Trigonal Co2Cu5Al from first principles

The starting structure is that of Cu (Fm-3m), with 1/8 of the Cu replaced by Al and 1/4 of the Cu replaced by Co in one ordered arrangement.

The DFT code relaxed the cell in PBEsol, with the DFT code's soft PAW datasets, plane waves to 420 eV, Gaussian smearing of 0.1 eV. That geometry also served for r2SCAN. A copy was also relaxed with the machine-learned potential MACE-MPA-0.

Computing times, on virtual CPUs of a shared AMD EPYC server
Method | k-points | One run
PBEsol | 17×17×17 | 2 min on 4 CPUs
r2SCAN | 17×17×17 | 3.3 min on 6 CPUs
MACE-MPA-0 | n/a | under 1 s on 1 CPU
PBEsol+DMFT (w2dynamics) | 16×16×16 | not given
One run is the wall time to compute the 8-atom cell from scratch, at fixed geometry with those k-points, plus any analysis of its bands, orbitals and charges, which differs between methods. DMFT's k-points and times are for primitive cells, which can have fewer atoms, and one run covers its bands and all the iterations of its loop.

The density of states is a broadened average over interpolated bands, and can be 20% or more from the value at the Fermi level itself. The spins were started parallel, and another order may lie lower.

Property | PBEsol | MACE-MPA-0 | r2SCAN
Formation energy (eV/atom) | 0.083 | 0.076 | n/a
Spin moment per atom (μB) | 0.38 | n/a | 0.45
Volume per atom (Å³) | 11.50 | 12.11 | n/a
Bulk modulus (GPa) | n/a | 140 | n/a
Density of states at E_F (states/eV per atom) | 0.63 | n/a | 0.46
Highest phonon at Γ (cm⁻¹) | 315 | 314 | n/a

It has no band gap in PBEsol, and the states at the Fermi level are mainly Co d. The force field EAM disagrees on the bulk modulus, giving 100 GPa. Dynamical mean-field theory (PBEsol+DMFT in w2dynamics; U = 7.3 eV and J = 0.88 eV on Co d) describes the paramagnet at 600 K. Such results depend on U and J. The paramagnet is a Fermi liquid. It has a mass enhancement of 2.5 and unscreened d moments of up to 0.9 μB.

At 0 K, PBEsol finds no imaginary vibration at the zone centre. In PBEsol it is unstable against its elements.

The crystal is trigonal (R-3m). Its primitive cell in POSCAR format:
Co2Cu5Al
1.0
0 -2.1982 1.2691
0 0 2.5383
-16.4929 -0.7327 -1.2691
Al Co Cu
1 2 5
Direct
0 0 0
0.2491 0.5018 0.2528
0.7509 0.4982 0.7472
0.6238 0.7523 0.1285
0.8748 0.2504 0.3756
0.5 0 0.5
0.1252 0.7496 0.6244
0.3762 0.2477 0.8715